Sn2TiSiO8 (Pm)

This crystal was built from GeSiO4 (Pmn21; itself made from SiO2 by substitution) by replacing Ge by Sn, then replacing 50% of the Si by Ti in an ordered pattern.

Method
VASP relaxed the cell in PBE, with PBE PAW potentials (O, Si, Ti_sv, Sn_d), a 520 eV cutoff, Gaussian smearing of 0.02 eV. That geometry also served for G0W0@PBE (VASP). A copy was also relaxed with the machine-learned potential MACE-MPA-0.

Computing times, on virtual CPUs of a shared server
Method | k-points | One run
PBE (VASP) | 9×3×6 | 6.2 min on 1 CPU
r2SCAN (VASP) | 9×3×6 | 6.8 min on 2 CPUs
HSE06 (VASP) | 5×2×3 | 9.6 min on 6 CPUs
G0W0@PBE (VASP) | 4×1×3 | 8.3 min on 16 CPUs
MACE-MPA-0 | n/a | under 1 s on 1 CPU
One run is the wall time to compute the 12-atom cell from scratch, at fixed geometry with those k-points, plus any analysis of its bands, orbitals and charges, which differs between methods.

The G0W0@PBE gap is rough, as its k-mesh is coarse.

Structure
data_Sn2TiSiO8
_symmetry_space_group_name_H-M 'Pm'
_symmetry_Int_Tables_number 6
_cell_length_a 4.612
_cell_length_b 3.05
_cell_length_c 9.352
_cell_angle_alpha 90
_cell_angle_beta 90.87
_cell_angle_gamma 90
loop_
_atom_site_label
_atom_site_fract_x
_atom_site_fract_y
_atom_site_fract_z
O1 0.2019 0.5 0.5281
O2 0.6931 0 0.461
O3 0.793 0.5 0.734
O4 0.3228 0 0.7987
O5 0.1862 0.5 0.0331
O6 0.7225 0 0.9873
O7 0.8252 0.5 0.2048
O8 0.2704 0 0.2535
Ti1 0.4988 0.5 0.8939
Si1 0.996 0 0.1188
Sn1 0.9968 0 0.6311
Sn2 0.4932 0.5 0.3555

Properties
Property | Method and value
Band gap (eV) | PBE gives 1.50, G0W0@PBE gives 3.12
Formation energy (eV/atom) | PBE gives −2.146, MACE-MPA-0 gives −2.314
Volume per atom (Å³) | PBE gives 10.96, MACE-MPA-0 gives 10.90
Bulk modulus (GPa) | MACE-MPA-0 gives 197

In PBE the gap is direct; the valence edge is mainly O p; the conduction edge is mainly Ti d and Sn s.

Stability
At 0 K, PBE finds a vibration that is very soft or unstable.